Relaxed structures: V2NbMoO8

A uniaxial stress strained V2NbMoO8 along [001]. Positive strain is tensile. Indices refer to the conventional cell of the ordered crystal (Cmmm). The atoms and the rest of the lattice relaxed, so that the only stress is the imposed one.

V2NbMoO8 (Cmmm), -0.8% uniaxial strain along [001], spin-polarized, relaxed in PBEsol (VASP):
{"group": "Cmmm", "cell": {"a": 6.597, "b": 6.726, "c": 5.659}, "sites": [["Mo", "2d", 0, 0, 0.5], ["Nb", "2a", 0, 0, 0], ["O", "4g", 0.1968, 0.5, 0], ["O", "4h", 0.2048, 0.5, 0.5], ["O", "8n", 0, 0.2133, 0.2531], ["V", "4l", 0, 0.5, 0.2574]]}

V2NbMoO8 (Cmmm), +0.8% uniaxial strain along [001], spin-polarized, relaxed in PBEsol (VASP):
{"group": "Cmmm", "cell": {"a": 6.568, "b": 6.695, "c": 5.75}, "sites": [["Mo", "2d", 0, 0, 0.5], ["Nb", "2a", 0, 0, 0], ["O", "4g", 0.1962, 0.5, 0], ["O", "4h", 0.204, 0.5, 0.5], ["O", "8n", 0, 0.2114, 0.253], ["V", "4l", 0, 0.5, 0.2573]]}

V2NbMoO8 (Cmmm), +1.6% uniaxial strain along [001], spin-polarized, relaxed in PBEsol (VASP):
{"group": "Cmmm", "cell": {"a": 6.556, "b": 6.678, "c": 5.796}, "sites": [["Mo", "2d", 0, 0, 0.5], ["Nb", "2a", 0, 0, 0], ["O", "4g", 0.1959, 0.5, 0], ["O", "4h", 0.2034, 0.5, 0.5], ["O", "8n", 0, 0.2103, 0.2528], ["V", "4l", 0, 0.5, 0.2572]]}

V2NbMoO8 (Cmmm), +1.6% uniaxial strain along [001], other dimensions held, spin-polarized, relaxed in PBEsol (VASP):
{"group": "Cmmm", "cell": {"a": 6.583, "b": 6.712, "c": 5.796}, "sites": [["Mo", "2d", 0, 0, 0.5], ["Nb", "2a", 0, 0, 0], ["O", "4g", 0.196, 0.5, 0], ["O", "4h", 0.2036, 0.5, 0.5], ["O", "8n", 0, 0.2101, 0.2528], ["V", "4l", 0, 0.5, 0.2572]]}
